SnGe3F8 (C2)

SnGe3F8 was derived from SnF2 (P212121) by replacing 75% of the Sn by Ge in an ordered pattern.

PBE: plane-wave DFT, gave the structure
SevenNet-0: machine-learned potential, relaxed for itself
r2SCAN+rVV10: meta-GGA DFT, relaxed for itself

Computing times, on virtual CPUs of a shared Intel Xeon (Granite Rapids) server
Method | k-points | One run
PBE | 5×5×3 | 1.7 min on 1 CPU
r2SCAN+rVV10 | 5×5×3 | 63 s on 1 CPU
SevenNet-0 | n/a | under 1 s on 1 CPU
One run is the wall time to compute the 12-atom cell from scratch, at fixed geometry with those k-points, plus any analysis of its bands, orbitals and charges, which differs between methods.

In r2SCAN+rVV10, the conduction edge lies off the points of symmetry and was only roughly located, which at times puts the electron mass 10% or more off.

data_SnGe3F8
_symmetry_space_group_name_H-M 'C2'
_symmetry_Int_Tables_number 5
_cell_length_a 7.486
_cell_length_b 7.32
_cell_length_c 8.294
_cell_angle_alpha 90
_cell_angle_beta 90.93
_cell_angle_gamma 90
loop_
_atom_site_label
_atom_site_fract_x
_atom_site_fract_y
_atom_site_fract_z
F1 0.0738 0.0346 0.6659
F2 0.2955 0.3103 0.0868
F3 0.2927 0.189 0.4009
F4 0.0532 0.4396 0.8395
Sn1 0 0.2476 0.5
Ge1 0.4674 0.2678 0.2494
Ge2 0 0.2698 0

Sn has 4 F at 2.15 to 2.39 Å; Ge has 4 F at 1.87 to 2.52 Å.

Property | PBE | SevenNet-0 | r2SCAN+rVV10
Band gap (eV) | 3.82 | n/a | 4.13
Formation energy (eV/atom) | −2.141 | −2.141 | −2.266
Volume per atom (Å³) | 18.93 | 17.65 | 15.79
Bulk modulus (GPa) | 7 | 10 | n/a
Harmonic-mean electron mass (m_e) | n/a | n/a | 0.909
Harmonic-mean hole mass (m_e) | 1.57 | n/a | 1.96
Mean electronic permittivity | 2.89 | n/a | n/a
Shear modulus (GPa) | 6 | 6 | n/a

In PBE the gap is indirect; the valence edge is mainly F p and Ge s; the conduction edge is mainly Ge p and Sn p.

At 0 K, PBE finds no imaginary vibration at the zone centre. Its PBE energy of mixing from SnF2 and GeF2 in the P41212 structure is −4 meV/atom.